Relaxed structures: MgBi2TiO6

In MgBi2TiO6, every Ti atom was replaced by Sn or Hf. Each began in the structure of MgBi2TiO6, and the atoms and the lattice relaxed within its symmetry.

MgBi2HfO6 (R3), held on the lattice of MgBi2TiO6, relaxed in LDA (VASP):
{"group": "R3", "cell": {"a": 5.523, "c": 13.64}, "sites": [["Bi", "3a", 0, 0, 0.4877], ["Bi", "3a", 0, 0, 0.9854], ["Hf", "3a", 0, 0, 0.7146], ["Mg", "3a", 0, 0, 0.2129], ["O", "9b", 0.091, 0.3551, 0.2799], ["O", "9b", 0.0958, 0.7401, 0.7821]]}
